Relaxed structures: Li2SnN2

Films of Li2SnN2 with (10-11) faces were cut to different thicknesses. Each has the bulk's composition, and bare surfaces. Indices refer to the conventional cell of the ordered crystal (P-3m1). The in-plane lattice was held at the bulk's, and all atoms relaxed.

The (10-11) surface of Li2SnN2 (P-3m1), 5.0 Å film, relaxed in PBEsol (Quantum ESPRESSO):
10
Lattice="3.2566 0 0 -1.6283 6.1295 0 0 0 17.7108" pbc="T T F"
Li 1.628 4.704 6.668
Li 0 1.09 7.009
N 0 5.519 7.394
N 1.628 2.603 7.583
Sn 0 3.543 8.473
Sn 1.628 0.348 9.238
N 0 1.289 10.128
N 0 4.502 10.317
Li 1.628 2.802 10.701
Li 1.628 5.317 11.042

The (10-11) surface of Li2SnN2 (P-3m1), 7.5 Å film, relaxed in PBEsol (Quantum ESPRESSO):
15
Lattice="3.2566 0 0 -1.6283 6.1295 0 0 0 20.2163" pbc="T T F"
Li 1.628 5.834 5.689
N 0 5.777 6.503
Li 0 4.011 7.46
Sn 1.628 0.971 7.957
N 1.628 3.041 8.56
N 0 0.63 9.313
Li 1.628 4.853 9.514
Sn 0 2.594 10.108
Li 1.628 0.336 10.702
N 0 4.559 10.903
N 1.628 2.148 11.656
Sn 1.628 4.218 12.259
Li 0 1.178 12.756
N 1.628 5.542 13.713
Li 0 5.484 14.527

The (10-11) surface of Li2SnN2 (P-3m1), 10.0 Å film, relaxed in PBEsol (Quantum ESPRESSO):
20
Lattice="3.2566 0 0 -1.6283 6.1295 0 0 0 22.7218" pbc="T T F"
Li 1.628 5.926 5.562
N 0 5.878 6.378
Li 0 4.164 7.498
Sn 1.628 1.055 7.847
N 1.628 3.087 8.616
N 0 0.607 9.196
Li 1.628 4.806 9.742
Sn 0 2.571 10.145
Li 1.628 0.272 10.336
N 0 4.527 11.134
N 1.628 1.959 11.587
Li 1.628 0.085 12.386
Sn 1.628 3.915 12.577
Li 0 1.68 12.979
N 1.628 5.879 13.526
N 0 3.399 14.106
Sn 0 5.431 14.874
Li 1.628 2.322 15.224
N 1.628 0.608 16.343
Li 0 0.56 17.159
